Computed properties of Ga5Al2Bi7 (I-4m2)

Ga5Al2Bi7 was modelled from Ga5Al2Sb7 (I-4m2; itself made from GaSb by substitution) by replacing Sb by Bi.

The geometry is from r2SCAN (our DFT code, 500 eV cutoff) under symmetry constraints. Values from PBEsol (our DFT code) follow a separate relaxation.

Computing times, on virtual CPUs of a shared AMD EPYC server
Method | k-points | One run
r2SCAN (our DFT code) | 7×7×7 | 3.6 min on 2 CPUs
PBEsol (our DFT code) | 7×7×7 | 3.1 min on 1 CPU
TM (VASP) | 7×7×7 | not given
HSE06 (our DFT code) | 7×7×7 | 1.9 min on 16 CPUs
One run is the wall time to compute the 14-atom cell from scratch, at fixed geometry with those k-points, plus any analysis of its bands, orbitals and charges, which differs between methods.

For the thermal conductivity, force constants were fitted to randomly displaced supercells, with k-meshes of their own, for the phonons' Boltzmann equation with three-phonon, four-phonon and isotope scattering. The crystal is perfect, ordered and at its 0 K volume, and conduction and scattering by electrons are left out. With r2SCAN or PBEsol, half of about 90 measured crystals came within a fifth and nine in ten within a factor of 2, not counting the softest and most anharmonic, for which no value is given. Where a gap was too narrow for Born charges, long-range dipole forces are left out, which in tests changed a value by up to about 10%. A random alloy can conduct several times less than an ordered one, and tens of times less if its masses differ widely. A learned potential lacks long-range dipole forces, and is typically 10 to 25% from DFT.

The crystal is tetragonal (I-4m2). Its primitive cell in POSCAR format:
Ga5Al2Bi7
1.0
0 -4.5031 0
-4.5031 0 0
2.2516 -2.2516 -22.1795
Al Ga Bi
2 5 7
Direct
0.2859 0.7141 0.4282
0.7141 0.2859 0.5718
0.8575 0.1425 0.2851
0.1425 0.8575 0.7149
0.5713 0.4287 0.8574
0 0 0
0.4287 0.5713 0.1426
0.3217 0.1783 0.3565
0.75 0.75 0.5
0.1783 0.3217 0.6435
0.6069 0.8931 0.7862
0.0356 0.4644 0.9287
0.4644 0.0356 0.0713
0.8931 0.6069 0.2138

At 0 K, r2SCAN finds no imaginary vibration at the zone centre.

Method | Formation energy (eV/atom) | Volume per atom (Å³) | Mean lattice thermal conductivity at 300 K (W/(m K)) | Bulk modulus (GPa)
r2SCAN | −0.015 | 32.13 | 14.3 | n/a
PBEsol | 0.072 | 31.83 | 9.3 | 42

It has no band gap in r2SCAN, and the states at the Fermi level are mainly Bi p and Ga p.